Relaxed structures: Mn2O3

In Mn2O3, every Mn atom was replaced by Ti, Fe or Co. Each began in the structure of Mn2O3, and the atoms and the lattice relaxed within its symmetry.

Mn2O3 (Ia-3), spin-polarized, relaxed in PBEsol (our DFT code):
{"group": "Ia-3", "cell": {"a": 9.375}, "sites": [["Mn", "8a", 0, 0, 0], ["Mn", "24d", 0, 0.25, 0.2847], ["O", "48e", 0.0829, 0.1279, 0.6447]]}

Mn2O3 (Ia-3), spin-polarized, relaxed in vdW-DF-C09 (SIESTA):
{"group": "Ia-3", "cell": {"a": 9.395}, "sites": [["Mn", "8a", 0, 0, 0], ["Mn", "24d", 0, 0.25, 0.2842], ["O", "48e", 0.0838, 0.1293, 0.6431]]}

Ti2O3 (Ia-3), spin-polarized, unstable to distortion according to a learned potential, relaxed in PBEsol (our DFT code):
{"group": "Ia-3", "cell": {"a": 9.421}, "sites": [["O", "48e", 0.0914, 0.144, 0.6336], ["Ti", "8a", 0, 0, 0], ["Ti", "24d", 0, 0.25, 0.2921]]}

Ti2O3 (Ia-3), spin-polarized, unstable to distortion according to a learned potential, relaxed in LDA (VASP) (doubtful):
{"group": "Ia-3", "cell": {"a": 9.34}, "sites": [["O", "48e", 0.0906, 0.1446, 0.6343], ["Ti", "8a", 0, 0, 0], ["Ti", "24d", 0, 0.25, 0.2943]]}

Ti2O3 (Ia-3), spin-polarized, unstable to distortion according to a learned potential, relaxed in r2SCAN (our DFT code):
{"group": "Ia-3", "cell": {"a": 9.497}, "sites": [["O", "48e", 0.0923, 0.1426, 0.6315], ["Ti", "8a", 0, 0, 0], ["Ti", "24d", 0, 0.25, 0.287]]}

Ti2O3 (Ia-3), spin-polarized, unstable to distortion according to a learned potential, relaxed in vdW-DF-C09 (SIESTA):
{"group": "Ia-3", "cell": {"a": 9.444}, "sites": [["O", "48e", 0.0914, 0.1442, 0.633], ["Ti", "8a", 0, 0, 0], ["Ti", "24d", 0, 0.25, 0.2911]]}

Fe2O3 (Ia-3), spin-polarized, relaxed in PBEsol (our DFT code) (doubtful):
{"group": "Ia-3", "cell": {"a": 9.206}, "sites": [["Fe", "8a", 0, 0, 0], ["Fe", "24d", 0, 0.25, 0.2787], ["O", "48e", 0.0863, 0.1308, 0.6386]]}

Fe2O3 (Ia-3), spin-polarized, relaxed in LDA (VASP):
{"group": "Ia-3", "cell": {"a": 8.997}, "sites": [["Fe", "8a", 0, 0, 0], ["Fe", "24d", 0, 0.25, 0.2845], ["O", "48e", 0.0829, 0.1289, 0.6422]]}

Co2O3 (Ia-3), relaxed in vdW-DF-C09 (SIESTA):
{"group": "Ia-3", "cell": {"a": 8.865}, "sites": [["Co", "8a", 0, 0, 0], ["Co", "24d", 0, 0.25, 0.2848], ["O", "48e", 0.0935, 0.1415, 0.6353]]}

Ti2O3 (Ia-3), held on the lattice of Mn2O3, spin-polarized, relaxed in PBEsol (our DFT code):
{"group": "Ia-3", "cell": {"a": 9.375}, "sites": [["O", "48e", 0.091, 0.1445, 0.6336], ["Ti", "8a", 0, 0, 0], ["Ti", "24d", 0, 0.25, 0.2927]]}

Ti2O3 (Ia-3), held on the lattice of Mn2O3, spin-polarized, relaxed in LDA (VASP) (doubtful):
{"group": "Ia-3", "cell": {"a": 9.201}, "sites": [["O", "48e", 0.0887, 0.1463, 0.6352], ["Ti", "8a", 0, 0, 0], ["Ti", "24d", 0, 0.25, 0.2977]]}

Ti2O3 (Ia-3), held on the lattice of Mn2O3, spin-polarized, relaxed in r2SCAN (our DFT code):
{"group": "Ia-3", "cell": {"a": 9.408}, "sites": [["O", "48e", 0.0919, 0.1435, 0.6316], ["Ti", "8a", 0, 0, 0], ["Ti", "24d", 0, 0.25, 0.2879]]}

Ti2O3 (Ia-3), held on the lattice of Mn2O3, spin-polarized, relaxed in vdW-DF-C09 (SIESTA):
{"group": "Ia-3", "cell": {"a": 9.389}, "sites": [["O", "48e", 0.091, 0.1448, 0.633], ["Ti", "8a", 0, 0, 0], ["Ti", "24d", 0, 0.25, 0.2918]]}
